Computed properties of In4Au3P7 (R3m)

In4Au3P7 was built from In4Ga3Sb7 (R3m; itself made from InSb by substitution) by replacing Sb by P, then replacing Ga by Au.

How was it computed?
The geometry is from PBE (VASP, 520 eV cutoff) under symmetry constraints. Values from the machine-learned potential PET-MAD-S 1.6 follow a separate relaxation.

Computing times, on virtual CPUs of a shared server
Method | k-points | One run
PBE (VASP) | 9×9×9 | 3.9 min on 16 CPUs
MS2 (VASP) | 9×9×9 | 33 min on 12 CPUs
PET-MAD-S 1.6 | n/a | under 1 s on 1 CPU
One run is the wall time to compute the 14-atom cell from scratch, at fixed geometry with those k-points, plus any analysis of its bands, orbitals and charges, which differs between methods.

The density of states is a broadened average over interpolated bands, and can be 20% or more from the value at the Fermi level itself. The formation energy's elemental references include orthorhombic P.

What does the calculation predict?
Formation energy (eV/atom): PBE gives 0.017, PET-MAD-S 1.6 gives −0.046
Volume per atom (Å³): PBE gives 24.18, PET-MAD-S 1.6 gives 23.52
Bulk modulus (GPa): PET-MAD-S 1.6 gives 78
Density of states within 0.4 eV of E_F (states/eV per atom): PBE gives 0.45

It has no band gap in PBE.

What is known of its stability?
At 0 K, PET-MAD-S 1.6 finds no imaginary vibration in a supercell of 56 atoms.

Where are the atoms?
data_In4Au3P7
_symmetry_space_group_name_H-M 'R3m'
_symmetry_Int_Tables_number 160
_cell_length_a 4.116
_cell_length_b 4.116
_cell_length_c 69.213
_cell_angle_alpha 90
_cell_angle_beta 90
_cell_angle_gamma 120
loop_
_atom_site_label
_atom_site_fract_x
_atom_site_fract_y
_atom_site_fract_z
Au1 0 0 0.0001
Au2 0 0 0.2886
Au3 0 0 0.1439
In1 0 0 0.5736
In2 0 0 0.8564
In3 0 0 0.4287
In4 0 0 0.7114
P1 0 0 0.9646
P2 0 0 0.2537
P3 0 0 0.5364
P4 0 0 0.8189
P5 0 0 0.1085
P6 0 0 0.3914
P7 0 0 0.6739